Relaxed structures: BeZnTe2

In BeZnTe2, one Te atom in 16 (next to 3 Be and 1 Zn) was replaced by Sb, I or Bi. All runs used one cell of 32 atoms, in which the atoms and the lattice relaxed.

BeZnTe2 (Pmn21), relaxed in r2SCAN+D3(BJ):
{"group": "Pmn2_1", "cell": {"a": 4.127, "b": 8.283, "c": 5.849}, "sites": [["Be", "2a", 0, 0.3833, 0.9985], ["Te", "2a", 0, 0.1377, 0.7711], ["Te", "2a", 0, 0.6111, 0.7324], ["Zn", "2a", 0, 0.8657, 0.9997]]}

Sb substituting for Te (next to 3 Be and 1 Zn) in BeZnTe2 (Pmn21), 1 in 16, relaxed in r2SCAN:
32
Lattice="-8.2913 0.0062 -5.8837 8.2913 0.0062 -5.8837 0 -8.3187 -5.875" pbc="T T T"
Sb 0 -5.047 -13.365
Zn -4.139 -7.196 -11.755
Zn 4.139 -7.196 -11.755
Zn 0 -7.108 -11.832
Be 0 -3.196 -11.774
Te -2.075 -3.231 -10.392
Te 2.075 -3.231 -10.392
Te -6.219 -7.174 -10.162
Te -2.059 -7.178 -10.168
Te 2.059 -7.178 -10.168
Te 6.219 -7.174 -10.162
Be -6.239 -5.12 -8.804
Be -2.071 -5.134 -8.829
Be 2.071 -5.134 -8.829
Be 6.239 -5.12 -8.804
Zn -2.066 -1.109 -8.821
Zn 2.066 -1.109 -8.821
Te -4.141 -5.089 -7.45
Te 4.141 -5.089 -7.45
Te 0 -5.085 -7.45
Te -4.148 -1.139 -7.23
Te 0 -1.137 -7.218
Te 4.148 -1.139 -7.23
Zn 0 -7.203 -5.876
Be -4.149 -3.185 -5.892
Be 0 -3.188 -5.882
Be 4.149 -3.185 -5.892
Te -2.078 -3.235 -4.515
Te 2.078 -3.235 -4.515
Zn -2.069 -1.117 -2.945
Zn 2.069 -1.117 -2.945
Te 0 -1.151 -1.343

Sb substituting for Te (next to 3 Be and 1 Zn) in BeZnTe2 (Pmn21), 1 in 16, relaxed in PBEsol:
32
Lattice="-8.2153 0.0065 -5.8348 8.2153 0.0065 -5.8348 0 -8.2426 -5.8256" pbc="T T T"
Sb 0 -4.988 -13.264
Zn -4.101 -7.127 -11.658
Zn 4.101 -7.127 -11.658
Zn 0 -7.037 -11.74
Be 0 -3.166 -11.667
Te -2.054 -3.207 -10.31
Te 2.054 -3.207 -10.31
Te -6.162 -7.103 -10.071
Te -2.036 -7.108 -10.08
Te 2.036 -7.108 -10.08
Te 6.162 -7.103 -10.071
Be -2.051 -5.084 -8.751
Be 2.051 -5.084 -8.751
Be -6.174 -5.07 -8.731
Be 6.174 -5.07 -8.731
Zn -2.046 -1.102 -8.749
Zn 2.046 -1.102 -8.749
Te -4.102 -5.038 -7.394
Te 0 -5.032 -7.392
Te 4.102 -5.038 -7.394
Te -4.11 -1.132 -7.165
Te 0 -1.13 -7.15
Te 4.11 -1.132 -7.165
Zn 0 -7.134 -5.831
Be -4.112 -3.159 -5.84
Be 0 -3.163 -5.829
Be 4.112 -3.159 -5.84
Te -2.061 -3.212 -4.482
Te 2.061 -3.212 -4.482
Zn -2.05 -1.11 -2.923
Zn 2.05 -1.11 -2.923
Te 0 -1.146 -1.326

Sb substituting for Te (next to 3 Be and 1 Zn) in BeZnTe2 (Pmn21), 1 in 16, relaxed in r2SCAN+D3(BJ):
32
Lattice="-8.2351 0.0066 -5.8474 8.2351 0.0066 -5.8474 0 -8.2668 -5.838" pbc="T T T"
Sb 0 -5.012 -13.284
Zn 0 -7.064 -11.76
Zn -4.11 -7.149 -11.685
Zn 4.11 -7.149 -11.685
Be 0 -3.175 -11.697
Te -2.06 -3.212 -10.328
Te 2.06 -3.212 -10.328
Te -6.177 -7.127 -10.096
Te -2.044 -7.132 -10.103
Te 2.044 -7.132 -10.103
Te 6.177 -7.127 -10.096
Be -2.056 -5.1 -8.772
Be 2.056 -5.1 -8.772
Zn -2.052 -1.102 -8.769
Zn 2.052 -1.102 -8.769
Be -6.195 -5.086 -8.749
Be 6.195 -5.086 -8.749
Te -4.113 -5.055 -7.406
Te 0 -5.05 -7.404
Te 4.113 -5.055 -7.406
Te -4.12 -1.133 -7.184
Te 0 -1.13 -7.17
Te 4.12 -1.133 -7.184
Be -4.121 -3.166 -5.854
Be 4.121 -3.166 -5.854
Zn 0 -7.157 -5.842
Be 0 -3.169 -5.843
Te -2.065 -3.217 -4.488
Te 2.065 -3.217 -4.488
Zn -2.055 -1.111 -2.929
Zn 2.055 -1.111 -2.929
Te 0 -1.145 -1.332

I substituting for Te (next to 3 Be and 1 Zn) in BeZnTe2 (Pmn21), 1 in 16, relaxed in r2SCAN:
32
Lattice="-8.3714 -0.0022 -5.8271 8.3714 -0.0022 -5.8271 0 -8.4234 -5.8304" pbc="T T T"
I 0 -5.139 -13.192
Zn -4.196 -7.307 -11.68
Zn 4.196 -7.307 -11.68
Be 0 -3.096 -11.566
Zn 0 -7.502 -11.514
Te -2.097 -3.276 -10.298
Te 2.097 -3.276 -10.298
Te -6.276 -7.264 -10.075
Te -2.125 -7.251 -10.062
Te 2.125 -7.251 -10.062
Te 6.276 -7.264 -10.075
Be -6.049 -5.196 -8.871
Be 6.049 -5.196 -8.871
Be -2.076 -5.185 -8.752
Be 2.076 -5.185 -8.752
Zn -2.101 -1.133 -8.747
Zn 2.101 -1.133 -8.747
Te -4.143 -5.143 -7.378
Te 0 -5.145 -7.39
Te 4.143 -5.143 -7.378
Te -4.19 -1.171 -7.164
Te 0 -1.205 -7.172
Te 4.19 -1.171 -7.164
Zn 0 -7.276 -5.837
Be -4.185 -3.226 -5.84
Be 0 -3.246 -5.836
Be 4.185 -3.226 -5.84
Te -2.099 -3.265 -4.48
Te 2.099 -3.265 -4.48
Zn -2.089 -1.125 -2.919
Zn 2.089 -1.125 -2.919
Te 0 -1.144 -1.329

I substituting for Te (next to 3 Be and 1 Zn) in BeZnTe2 (Pmn21), 1 in 16, relaxed in PBEsol:
32
Lattice="-8.2892 0.0013 -5.7817 8.2892 0.0013 -5.7817 0 -8.3342 -5.78" pbc="T T T"
I 0 -5.081 -13.103
Zn -4.158 -7.218 -11.588
Zn 4.158 -7.218 -11.588
Be 0 -3.077 -11.49
Zn 0 -7.412 -11.426
Te -2.077 -3.245 -10.224
Te 2.077 -3.245 -10.224
Te -6.219 -7.181 -9.989
Te -2.108 -7.166 -9.975
Te 2.108 -7.166 -9.975
Te 6.219 -7.181 -9.989
Be -6.039 -5.131 -8.767
Be 6.039 -5.131 -8.767
Be -2.057 -5.122 -8.676
Be 2.057 -5.122 -8.676
Zn -2.083 -1.118 -8.683
Zn 2.083 -1.118 -8.683
Te -4.108 -5.08 -7.322
Te 0 -5.084 -7.336
Te 4.108 -5.08 -7.322
Te -4.148 -1.158 -7.102
Te 0 -1.195 -7.119
Te 4.148 -1.158 -7.102
Zn 0 -7.196 -5.793
Be -4.142 -3.193 -5.787
Be 0 -3.211 -5.786
Be 4.142 -3.193 -5.787
Te -2.073 -3.233 -4.448
Te 2.073 -3.233 -4.448
Zn -2.071 -1.114 -2.899
Zn 2.071 -1.114 -2.899
Te 0 -1.137 -1.32

I substituting for Te (next to 3 Be and 1 Zn) in BeZnTe2 (Pmn21), 1 in 16, relaxed in r2SCAN+D3(BJ):
32
Lattice="-8.3226 -0.0038 -5.7806 8.3226 -0.0038 -5.7806 0 -8.3769 -5.7862" pbc="T T T"
I 0 -5.116 -13.092
Zn -4.174 -7.268 -11.593
Zn 4.174 -7.268 -11.593
Be 0 -3.083 -11.474
Zn 0 -7.459 -11.429
Te -2.086 -3.263 -10.22
Te 2.086 -3.263 -10.22
Te -6.242 -7.224 -9.994
Te -2.114 -7.208 -9.985
Te 2.114 -7.208 -9.985
Te 6.242 -7.224 -9.994
Be -6.03 -5.169 -8.788
Be 6.03 -5.169 -8.788
Be -2.066 -5.157 -8.681
Be 2.066 -5.157 -8.681
Zn -2.089 -1.131 -8.683
Zn 2.089 -1.131 -8.683
Te -4.12 -5.113 -7.32
Te 0 -5.115 -7.334
Te 4.12 -5.113 -7.32
Te -4.165 -1.167 -7.107
Te 0 -1.2 -7.117
Te 4.165 -1.167 -7.107
Zn 0 -7.235 -5.794
Be -4.159 -3.212 -5.791
Be 0 -3.229 -5.786
Be 4.159 -3.212 -5.791
Te -2.084 -3.25 -4.444
Te 2.084 -3.25 -4.444
Zn -2.076 -1.12 -2.902
Zn 2.076 -1.12 -2.902
Te 0 -1.137 -1.319

I substituting for Te (next to 3 Be and 1 Zn) in BeZnTe2 (Pmn21), 1 in 16, relaxed in HSE06:
32
Lattice="-8.381 0.0019 -5.8439 8.381 0.0019 -5.8439 0 -8.3795 -5.8413" pbc="T T T"
I 0 -5.098 -13.256
Zn -4.2 -7.252 -11.706
Zn 4.2 -7.252 -11.706
Be 0 -3.099 -11.601
Zn 0 -7.432 -11.532
Te -2.097 -3.27 -10.344
Te 2.097 -3.27 -10.344
Te -6.281 -7.213 -10.091
Te -2.126 -7.201 -10.076
Te 2.126 -7.201 -10.076
Te 6.281 -7.213 -10.091
Be -6.049 -5.154 -8.888
Be 6.049 -5.154 -8.888
Be -2.074 -5.144 -8.772
Be 2.074 -5.144 -8.772
Zn -2.109 -1.134 -8.769
Zn 2.109 -1.134 -8.769
Te -4.141 -5.101 -7.413
Te 0 -5.102 -7.426
Te 4.141 -5.101 -7.413
Te -4.195 -1.173 -7.171
Te 0 -1.19 -7.18
Te 4.195 -1.173 -7.171
Be -4.189 -3.218 -5.851
Be 4.189 -3.218 -5.851
Zn 0 -7.217 -5.837
Be 0 -3.231 -5.845
Te -2.102 -3.259 -4.51
Te 2.102 -3.259 -4.51
Zn -2.095 -1.133 -2.919
Zn 2.095 -1.133 -2.919
Te 0 -1.146 -1.317

Bi substituting for Te (next to 3 Be and 1 Zn) in BeZnTe2 (Pmn21), 1 in 16, relaxed in r2SCAN:
32
Lattice="-8.3255 0.0013 -5.8851 8.3255 0.0013 -5.8851 0 -8.3363 -5.8833" pbc="T T T"
Bi 0 -5.06 -13.384
Zn -4.156 -7.222 -11.763
Zn 0 -7.183 -11.802
Zn 4.156 -7.222 -11.763
Be 0 -3.157 -11.735
Te -2.087 -3.239 -10.393
Te 2.087 -3.239 -10.393
Te -6.241 -7.198 -10.179
Te -2.076 -7.196 -10.173
Te 2.076 -7.196 -10.173
Te 6.241 -7.198 -10.179
Be -6.202 -5.142 -8.839
Be -2.071 -5.149 -8.834
Be 2.071 -5.149 -8.834
Be 6.202 -5.142 -8.839
Zn -2.08 -1.116 -8.817
Zn 2.08 -1.116 -8.817
Te -4.141 -5.103 -7.456
Te 0 -5.098 -7.458
Te 4.141 -5.103 -7.456
Te 0 -1.157 -7.228
Te -4.166 -1.146 -7.235
Te 4.166 -1.146 -7.235
Zn 0 -7.212 -5.879
Be -4.168 -3.192 -5.902
Be 0 -3.206 -5.889
Be 4.168 -3.192 -5.902
Te -2.091 -3.238 -4.524
Te 2.091 -3.238 -4.524
Zn -2.081 -1.123 -2.942
Zn 2.081 -1.123 -2.942
Te 0 -1.143 -1.348

Bi substituting for Te (next to 3 Be and 1 Zn) in BeZnTe2 (Pmn21), 1 in 16, relaxed in PBEsol:
32
Lattice="-8.2486 0.0024 -5.837 8.2486 0.0024 -5.837 0 -8.2603 -5.8336" pbc="T T T"
Bi 0 -5 -13.282
Zn -4.117 -7.152 -11.667
Zn 4.117 -7.152 -11.667
Zn 0 -7.11 -11.711
Be 0 -3.127 -11.631
Te -2.068 -3.214 -10.311
Te 2.068 -3.214 -10.311
Te -6.185 -7.127 -10.088
Te -2.054 -7.127 -10.084
Te 2.054 -7.127 -10.084
Te 6.185 -7.127 -10.088
Be -6.138 -5.09 -8.769
Be -2.051 -5.098 -8.757
Be 2.051 -5.098 -8.757
Be 6.138 -5.09 -8.769
Zn -2.06 -1.109 -8.746
Zn 2.06 -1.109 -8.746
Te -4.102 -5.052 -7.399
Te 4.102 -5.052 -7.399
Te 0 -5.046 -7.401
Te -4.128 -1.139 -7.171
Te 0 -1.15 -7.161
Te 4.128 -1.139 -7.171
Be -4.131 -3.165 -5.85
Be 4.131 -3.165 -5.85
Zn 0 -7.144 -5.835
Be 0 -3.181 -5.835
Te -2.073 -3.214 -4.492
Te 2.073 -3.214 -4.492
Zn -2.062 -1.115 -2.92
Zn 2.062 -1.115 -2.92
Te 0 -1.138 -1.331

Bi substituting for Te (next to 3 Be and 1 Zn) in BeZnTe2 (Pmn21), 1 in 16, relaxed in r2SCAN+D3(BJ):
32
Lattice="-8.27 0.0015 -5.848 8.27 0.0015 -5.848 0 -8.2843 -5.8458" pbc="T T T"
Bi 0 -5.025 -13.301
Zn -4.128 -7.175 -11.691
Zn 4.128 -7.175 -11.691
Zn 0 -7.138 -11.729
Be 0 -3.138 -11.658
Te -2.073 -3.22 -10.328
Te 2.073 -3.22 -10.328
Te -6.2 -7.151 -10.112
Te 6.2 -7.151 -10.112
Te -2.061 -7.15 -10.107
Te 2.061 -7.15 -10.107
Be -6.16 -5.109 -8.782
Be -2.056 -5.115 -8.776
Be 2.056 -5.115 -8.776
Be 6.16 -5.109 -8.782
Zn -2.066 -1.11 -8.764
Zn 2.066 -1.11 -8.764
Te -4.113 -5.069 -7.41
Te 0 -5.064 -7.412
Te 4.113 -5.069 -7.41
Te 0 -1.15 -7.18
Te -4.139 -1.14 -7.188
Te 4.139 -1.14 -7.188
Be -4.141 -3.173 -5.863
Be 4.141 -3.173 -5.863
Zn 0 -7.166 -5.845
Be 0 -3.187 -5.848
Te -2.077 -3.22 -4.497
Te 2.077 -3.22 -4.497
Zn -2.066 -1.117 -2.926
Zn 2.066 -1.117 -2.926
Te 0 -1.137 -1.337
